Relaxed structures: Sn2GeSiO8

In Sn2GeSiO8, one Sn atom in 4 was replaced by Ga, Sb or Bi. All runs used one cell of 24 atoms, in which the atoms and the lattice relaxed.

Ga substituting for Sn in Sn2GeSiO8 (Cmmm), 1 in 4, relaxed in PBE (VASP):
24
Lattice="6.392 0 0 0 -6.5624 0 -3.196 -3.2812 -5.992" pbc="T T T"
O -1.872 -3.281 -5.972
O 1.872 -3.281 -5.972
Sn 0 -6.562 -4.53
O 0 -8.67 -4.408
O 3.196 -7.737 -4.414
O 3.196 -5.388 -4.414
O 0 -4.455 -4.408
Sn 3.196 -3.281 -4.402
O -1.397 -6.562 -3.01
O 1.397 -6.562 -3.01
Si 3.196 -6.562 -2.976
Si 0 -3.281 -2.984
O 1.805 -3.281 -2.926
O 4.587 -3.281 -2.926
O 3.196 -5.366 -1.586
O 0 -4.467 -1.582
O 0 -2.096 -1.582
O 3.196 -1.196 -1.586
Sn 0 -6.562 -1.522
Ga 3.196 -3.281 -1.517
O 1.878 -3.281 -0.069
O 4.514 -3.281 -0.069
Ge 3.196 -6.562 -0.034
Ge 0 -3.281 -0.011

Sb substituting for Sn in Sn2GeSiO8 (Cmmm), 1 in 4, relaxed in PBE (VASP):
24
Lattice="6.4796 0 0 0 -6.5825 0 -3.2398 -3.2912 -6.111" pbc="T T T"
Ge 0 -3.291 -6.083
Sn 3.24 -3.291 -4.568
O 0 -8.693 -4.494
O 3.24 -7.766 -4.499
Sn 0 -6.582 -4.54
O 3.24 -5.399 -4.499
O 0 -4.472 -4.494
O -1.425 -6.582 -3.052
O 1.425 -6.582 -3.052
Si 3.24 -6.582 -3.083
O 1.819 -3.291 -3.059
O 4.661 -3.291 -3.059
Si 0 -3.291 -3.047
Sn 0 -6.582 -1.559
O 3.24 -5.399 -1.604
O 0 -4.471 -1.617
Sb 3.24 -3.291 -1.562
O 0 -2.111 -1.617
O 3.24 -1.184 -1.604
O 1.344 -6.582 -0.003
O 5.135 -6.582 -0.003
Ge 0 -3.291 -0.005
O 1.897 -3.291 -0.004
O 4.583 -3.291 -0.004

Bi substituting for Sn in Sn2GeSiO8 (Cmmm), 1 in 4, spin-polarized, relaxed in PBE (VASP):
24
Lattice="6.4952 0 0 0 -6.6423 0 -3.2476 -3.3212 -6.156" pbc="T T T"
O -1.4 -6.642 -6.061
O 1.4 -6.642 -6.061
Ge 3.248 -6.642 -6.137
Ge 0 -3.321 -6.128
O 0 -8.764 -4.58
Sn 0 -6.642 -4.554
O 0 -4.521 -4.58
Sn 3.248 -3.321 -4.616
O 3.248 -7.84 -4.494
O 3.248 -5.445 -4.494
O 1.762 -3.321 -3.177
O 4.733 -3.321 -3.177
O -1.413 -6.642 -3.066
O 1.413 -6.642 -3.066
Si 3.248 -6.642 -3.102
Si 0 -3.321 -3.103
Sn 0 -6.642 -1.567
O 3.248 -5.515 -1.616
O 0 -4.505 -1.621
Bi 3.248 -3.321 -1.572
O 0 -2.137 -1.621
O 3.248 -1.128 -1.616
O 1.34 -6.642 -0.01
O 5.155 -6.642 -0.01
